Ba2Mg2Bi2O (P63/mmc)

This crystal was derived from Ba2Mg2Sb2O (P63/mmc) by replacing Sb by Bi.

We optimised the atoms and lattice with plane-wave r2SCAN in VASP, keeping the symmetry. We then ran the hybrid HSE06 (VASP) on the result.

Computing times, on virtual CPUs of a shared Intel Xeon server
Method | k-points | One run
r2SCAN (VASP) | 6×6×1 | 5 min on 2 CPUs
r2SCAN+D4 (VASP) | 6×6×1 | 27 min on 1 CPU
TASK (VASP) | 6×6×1 | 6.9 min on 1 CPU
HSE06 (VASP) | 4×4×1 | 5.8 min on 8 CPUs
N12-SX (VASP) | 4×4×1 | 6.6 min on 8 CPUs
One run is the wall time to compute the 14-atom cell from scratch, at fixed geometry with those k-points, plus any analysis of its bands, orbitals and charges, which differs between methods.

Spin-orbit coupling is left out of the properties listed below, though the crystal holds Bi. For the thermal conductivity, force constants were fitted to randomly displaced supercells, with k-meshes of their own, for the phonons' Boltzmann equation with three-phonon, four-phonon and isotope scattering. The crystal is perfect, ordered and at its 0 K volume, and conduction and scattering by electrons are left out. With r2SCAN or PBEsol, half of about 90 measured crystals came within a fifth and nine in ten within a factor of 2, not counting the softest and most anharmonic, for which no value is given. Heat that tunnels between modes is added, by Wigner's formula. Where no program gave Born charges under r2SCAN, PBEsol's were used, which in eleven tests changed a value by up to 4%. A random alloy can conduct several times less than an ordered one, and tens of times less if its masses differ widely. A learned potential lacks long-range dipole forces, and is typically 10 to 25% from DFT.

data_Ba2Mg2Bi2O
_symmetry_space_group_name_H-M 'P63/mmc'
_symmetry_Int_Tables_number 194
_cell_length_a 4.858
_cell_length_b 4.858
_cell_length_c 20.41
_cell_angle_alpha 90
_cell_angle_beta 90
_cell_angle_gamma 120
loop_
_atom_site_label
_atom_site_fract_x
_atom_site_fract_y
_atom_site_fract_z
O1 0.3333 0.6667 0.25
Mg1 0.3333 0.6667 0.1544
Bi1 0.6667 0.3333 0.1113
Ba1 0 0 0
Ba2 0 0 0.25

At 0 K, r2SCAN finds no imaginary vibration at the zone centre.

Method | Band gap (eV) | Formation energy (eV/atom) | Volume per atom (Å³) | Mean lattice thermal conductivity at 300 K (W/(m K))
r2SCAN | 1.11 | −1.501 | 29.80 | 2.84
HSE06 | 1.26 | n/a | n/a | n/a

In r2SCAN the gap is indirect; the valence edge is mainly Bi p. TASK in the program VASP disagrees on the band gap, giving 1.86 eV. Local-orbital PBEsol in the program SIESTA disagrees on the band gap, giving 0.67 eV.